Relaxed structures: In3As2Sb

In In3As2Sb, every In atom was replaced by Al or Ga. Each began in the structure of In3As2Sb, and the atoms and the lattice relaxed within its symmetry.

In3As2Sb (P2/m), unstable to distortion according to a learned potential, relaxed in PBEsol (VASP):
{"group": "P2/m", "cell": {"a": 7.023, "b": 4.09, "c": 10.153, "beta": 90.32}, "sites": [["As", "1a", 0, 0, 0], ["As", "1e", 0.5, 0.5, 0], ["As", "2m", 0.3371, 0, 0.3297], ["In", "1c", 0, 0, 0.5], ["In", "1h", 0.5, 0.5, 0.5], ["In", "2m", 0.3441, 0, 0.8473], ["In", "2n", 0.1793, 0.5, 0.1604], ["Sb", "2n", 0.1667, 0.5, 0.6703]]}

Al3As2Sb (P2/m), unstable to distortion according to a learned potential, relaxed in PBEsol (VASP):
{"group": "P2/m", "cell": {"a": 6.608, "b": 3.778, "c": 9.539, "beta": 90.23}, "sites": [["Al", "1c", 0, 0, 0.5], ["Al", "1h", 0.5, 0.5, 0.5], ["Al", "2m", 0.3475, 0, 0.1503], ["Al", "2n", 0.181, 0.5, 0.8403], ["As", "1a", 0, 0, 0], ["As", "1e", 0.5, 0.5, 0], ["As", "2m", 0.3362, 0, 0.6702], ["Sb", "2n", 0.1683, 0.5, 0.3272]]}

Ga3As2Sb (P2/m), unstable to distortion according to a learned potential, relaxed in r2SCAN (VASP):
{"group": "P2/m", "cell": {"a": 6.686, "b": 3.864, "c": 9.541, "beta": 90.16}, "sites": [["As", "1a", 0, 0, 0], ["As", "1e", 0.5, 0.5, 0], ["As", "2m", 0.3339, 0, 0.329], ["Ga", "1c", 0, 0, 0.5], ["Ga", "1h", 0.5, 0.5, 0.5], ["Ga", "2m", 0.3454, 0, 0.8498], ["Ga", "2n", 0.1818, 0.5, 0.1592], ["Sb", "2n", 0.1687, 0.5, 0.6693]]}

Ga3As2Sb (P2/m), unstable to distortion according to a learned potential, relaxed in PBEsol (VASP):
{"group": "P2/m", "cell": {"a": 6.725, "b": 3.84, "c": 9.383, "beta": 90.07}, "sites": [["As", "1a", 0, 0, 0], ["As", "1e", 0.5, 0.5, 0], ["As", "2m", 0.3311, 0, 0.6677], ["Ga", "1c", 0, 0, 0.5], ["Ga", "1h", 0.5, 0.5, 0.5], ["Ga", "2m", 0.3472, 0, 0.1513], ["Ga", "2n", 0.1816, 0.5, 0.841], ["Sb", "2n", 0.1687, 0.5, 0.3275]]}

Ga3As2Sb (P2/m), held on the lattice of In3As2Sb, relaxed in r2SCAN (VASP):
{"group": "P2/m", "cell": {"a": 7.063, "b": 4.128, "c": 10.222, "beta": 90.43}, "sites": [["As", "1a", 0, 0, 0], ["As", "1e", 0.5, 0.5, 0], ["As", "2m", 0.2702, 0, 0.3426], ["Ga", "1c", 0, 0, 0.5], ["Ga", "1h", 0.5, 0.5, 0.5], ["Ga", "2m", 0.3089, 0, 0.8659], ["Ga", "2n", 0.197, 0.5, 0.1659], ["Sb", "2n", 0.2161, 0.5, 0.6683]]}

Ga3As2Sb (P2/m), held on the lattice of In3As2Sb, relaxed in PBEsol (VASP):
{"group": "P2/m", "cell": {"a": 7.022, "b": 4.09, "c": 10.155, "beta": 90.32}, "sites": [["As", "1a", 0, 0, 0], ["As", "1e", 0.5, 0.5, 0], ["As", "2m", 0.2785, 0, 0.3453], ["Ga", "1c", 0, 0, 0.5], ["Ga", "1h", 0.5, 0.5, 0.5], ["Ga", "2m", 0.3142, 0, 0.8664], ["Ga", "2n", 0.1924, 0.5, 0.1661], ["Sb", "2n", 0.2086, 0.5, 0.6696]]}
